Relaxed structures: Ga2S2Se

One point defect at a time was put into Ga2S2Se: S vacancy; Ga vacancy. The perfect cell has 40 atoms. Its lattice was held, and the atoms relaxed.

A neutral S vacancy in Ga2S2Se (I41md), 40-atom cell, relaxed in HSE06:
39
Lattice="6.9263 -6.9263 0 -6.9263 -6.9263 0 6.9263 0 -10.5623" pbc="T T T"
Ga 6.887 -12.453 -10.275
Se 3.512 -10.525 -9.368
Se 3.43 -3.481 -9.275
S 6.916 -8.73 -8.386
S 6.853 -5.234 -8.404
S 6.983 -1.853 -8.367
S 6.97 -12.083 -8.045
Ga 8.511 -3.592 -8.015
Ga 5.345 -10.399 -7.896
Ga 5.35 -3.49 -7.922
Ga 8.557 -10.295 -7.765
Se 10.513 -6.903 -6.67
Se 3.42 -6.797 -6.68
S 1.796 -10.393 -5.715
S 5.165 -10.264 -5.623
S 5.278 -3.485 -5.634
S 1.922 -3.22 -5.483
Ga 3.513 -11.926 -5.319
Ga 3.424 -8.723 -5.337
Ga 3.492 -4.927 -5.231
Ga 3.817 -1.696 -5
Se 0.033 -6.775 -4.2
Se 6.918 -6.798 -3.927
S 3.581 -12.223 -3.022
S 3.431 -8.547 -3.042
Ga -2.019 -7.367 -3.049
S 3.443 -5.139 -2.931
Ga 1.831 -6.849 -2.728
Ga 4.983 -6.849 -2.574
Ga 1.521 -12.9 -2.382
Se -0.093 -3.573 -1.528
Se 0.049 -10.722 -1.37
S -1.705 -7.263 -0.679
S 1.659 -6.973 -0.434
S -5.236 -6.976 -0.322
S 5.197 -7.04 -0.276
Ga -0.16 -5.496 -0.15
Ga 0.082 -8.641 -0.125
Ga -0.011 -1.709 -0.099

A neutral S vacancy in Ga2S2Se (I41md), 40-atom cell, relaxed in PBEsol:
39
Lattice="6.8436 -6.8436 0 -6.8436 -6.8436 0 6.8436 0 -10.406" pbc="T T T"
Ga 6.808 -12.339 -10.102
Se 3.473 -10.44 -9.287
Se 3.385 -3.432 -9.181
S 6.828 -8.6 -8.246
S 6.752 -5.21 -8.249
S 6.92 -1.807 -8.232
S 0.052 -5.134 -7.875
Ga 8.414 -3.575 -7.901
Ga 5.278 -10.287 -7.787
Ga 5.285 -3.435 -7.802
Ga 8.455 -10.174 -7.642
Se 10.415 -6.811 -6.616
Se 3.354 -6.693 -6.639
S 1.748 -10.274 -5.608
S 5.14 -10.112 -5.52
S 5.242 -3.428 -5.519
S 1.862 -3.165 -5.363
Ga 3.372 -8.601 -5.273
Ga 3.495 -11.773 -5.234
Ga 3.451 -4.859 -5.15
Ga 3.749 -1.663 -4.917
Se 0.018 -6.66 -4.186
Se 6.858 -6.744 -3.904
S 3.377 -8.466 -2.982
Ga -2.018 -7.261 -3.002
S 3.577 -12.022 -2.941
S 3.411 -5.041 -2.856
Ga 1.799 -6.746 -2.693
Ga 4.933 -6.773 -2.536
Ga 1.498 -12.687 -2.341
Se -0.098 -3.556 -1.567
Se 0.009 -10.626 -1.394
S -1.718 -7.206 -0.648
S 1.673 -6.887 -0.402
S -5.131 -6.911 -0.308
S 5.103 -6.985 -0.241
Ga 0.101 -8.553 -0.131
Ga -0.175 -5.443 -0.146
Ga 0.007 -1.709 -0.119

A neutral S vacancy in Ga2S2Se (I41md), 40-atom cell, relaxed in r2SCAN:
39
Lattice="6.9056 -6.9056 0 -6.9056 -6.9056 0 6.9056 0 -10.4727" pbc="T T T"
Ga 6.874 -12.412 -10.199
Se 3.499 -10.492 -9.307
Se 3.421 -3.46 -9.215
S 6.894 -8.691 -8.299
S 6.825 -5.222 -8.316
S 6.968 -1.831 -8.281
S 6.955 -12.057 -7.971
Ga 8.485 -3.581 -7.946
Ga 5.334 -3.467 -7.853
Ga 5.332 -10.369 -7.835
Ga 8.531 -10.262 -7.701
Se 10.473 -6.892 -6.63
Se 3.417 -6.784 -6.643
S 1.784 -10.369 -5.652
S 5.164 -10.237 -5.566
S 5.264 -3.471 -5.57
S 1.897 -3.219 -5.422
Ga 3.51 -11.895 -5.28
Ga 3.416 -8.703 -5.292
Ga 3.48 -4.915 -5.192
Ga 3.787 -1.694 -4.945
Se 0.03 -6.776 -4.177
Se 6.9 -6.792 -3.923
S 3.582 -12.178 -2.988
S 3.42 -8.536 -3.002
Ga -2.026 -7.349 -3.016
S 3.436 -5.118 -2.897
Ga 1.825 -6.83 -2.703
Ga 4.97 -6.836 -2.559
Ga 1.519 -12.858 -2.381
Se -0.096 -3.558 -1.531
Se 0.052 -10.677 -1.383
S -1.713 -7.243 -0.655
S 1.663 -6.941 -0.413
S -5.205 -6.958 -0.325
S 5.175 -7.013 -0.264
Ga 0.086 -8.608 -0.121
Ga -0.166 -5.474 -0.147
Ga -0.007 -1.698 -0.099

A neutral Ga vacancy in Ga2S2Se (I41md), 40-atom cell, spin-polarized, relaxed in HSE06:
39
Lattice="6.9263 -6.9263 0 -6.9263 -6.9263 0 6.9263 0 -10.5623" pbc="T T T"
Ga 6.926 -1.442 -10.28
Se 3.478 -10.208 -9.35
Se 3.449 -3.282 -9.35
S 6.926 -4.68 -8.894
S 6.926 -11.994 -8.324
S 6.926 -8.623 -8.298
S 0 -8.432 -7.995
Ga 5.344 -10.303 -7.932
Ga 8.509 -10.303 -7.932
Ga 1.61 -10.166 -7.926
Ga 5.316 -3.24 -7.926
Se 3.497 -7.022 -6.716
Se 10.356 -7.022 -6.716
S 1.767 -10.473 -5.663
S 5.159 -3.547 -5.663
S 5.16 -10.45 -5.648
S 1.767 -3.523 -5.648
Ga 3.472 -12.054 -5.326
Ga 3.469 -8.88 -5.265
Ga 3.454 -5.128 -5.326
Ga 3.457 -1.954 -5.265
Se 0 -7.056 -4.209
Se 6.926 -7.047 -4.009
S 3.499 -12.248 -3.038
S 3.459 -8.696 -2.986
S 3.427 -5.321 -3.038
S 3.468 -1.77 -2.986
Ga -1.812 -7.024 -2.707
Ga 1.812 -7.024 -2.707
Ga -5.022 -6.986 -2.624
Ga 5.022 -6.986 -2.624
Se 0 -10.442 -1.499
S -1.482 -6.919 -0.482
S 1.482 -6.919 -0.482
Se 0 -3.741 -0.36
S -5.211 -6.91 -0.323
S 5.211 -6.91 -0.323
Ga 0 -12.244 -0.034
Ga 0 -8.6 -0.043

A neutral Ga vacancy in Ga2S2Se (I41md), 40-atom cell, spin-polarized, relaxed in PBEsol:
39
Lattice="6.8436 -6.8436 0 -6.8436 -6.8436 0 6.8436 0 -10.406" pbc="T T T"
Ga 6.844 -1.445 -10.146
Se 3.439 -10.049 -9.275
Se 3.404 -3.205 -9.275
S 6.844 -4.68 -8.76
S 6.844 -11.862 -8.185
S 6.844 -8.458 -8.128
S 0 -8.314 -7.862
Ga 5.279 -10.155 -7.822
Ga 8.408 -10.155 -7.822
Ga 1.595 -10.052 -7.819
Ga 5.249 -3.209 -7.819
Se 3.414 -6.964 -6.674
Se 10.273 -6.964 -6.674
S 1.711 -10.385 -5.565
S 5.133 -3.541 -5.565
S 5.127 -10.325 -5.544
S 1.717 -3.482 -5.544
Ga 3.446 -11.932 -5.261
Ga 3.397 -5.088 -5.261
Ga 3.406 -8.789 -5.184
Ga 3.437 -1.946 -5.184
Se 0 -6.987 -4.139
Se 6.844 -6.972 -4.027
S 3.447 -12.07 -2.977
S 3.396 -5.226 -2.977
S 3.414 -8.629 -2.911
S 3.43 -1.785 -2.911
Ga -4.97 -6.909 -2.606
Ga -1.801 -6.932 -2.623
Ga 1.801 -6.932 -2.623
Ga 4.97 -6.909 -2.606
Se 0 -10.264 -1.508
S -1.575 -6.82 -0.396
S 1.575 -6.82 -0.396
Se 0 -3.76 -0.393
S -5.125 -6.825 -0.311
S 5.125 -6.825 -0.311
Ga 0 -12.073 -0.05
Ga 0 -8.422 -0.029

A neutral Ga vacancy in Ga2S2Se (I41md), 40-atom cell, spin-polarized, relaxed in r2SCAN:
39
Lattice="6.9056 -6.9056 0 -6.9056 -6.9056 0 6.9056 0 -10.4727" pbc="T T T"
Ga 6.906 -1.445 -10.211
Se 3.475 -10.186 -9.296
Se 3.43 -3.281 -9.296
S 6.906 -4.692 -8.842
S 6.906 -11.964 -8.241
S 6.906 -8.578 -8.204
Ga 5.331 -10.266 -7.867
Ga 8.48 -10.266 -7.867
Ga 1.606 -10.152 -7.874
S 0 -8.414 -7.93
Ga 5.3 -3.247 -7.874
Se 3.466 -6.996 -6.68
Se 10.345 -6.996 -6.68
S 1.749 -10.453 -5.615
S 5.151 -10.409 -5.588
S 1.755 -3.503 -5.588
S 5.156 -3.548 -5.615
Ga 3.469 -12.016 -5.281
Ga 3.437 -5.11 -5.281
Ga 3.447 -8.852 -5.227
Ga 3.459 -1.946 -5.227
Se 0 -7.012 -4.151
Se 6.906 -7.037 -4.002
S 3.48 -12.195 -2.998
S 3.446 -8.677 -2.953
S 3.425 -5.289 -2.998
S 3.459 -1.771 -2.953
Ga -1.817 -6.992 -2.656
Ga 1.817 -6.992 -2.656
Ga -5.009 -6.965 -2.611
Ga 5.009 -6.965 -2.611
Se 0 -10.393 -1.495
S -1.549 -6.923 -0.429
S 1.549 -6.923 -0.429
Se 0 -3.743 -0.406
S -5.188 -6.889 -0.315
S 5.188 -6.889 -0.315
Ga 0 -12.199 -0.038
Ga 0 -8.542 -0.038
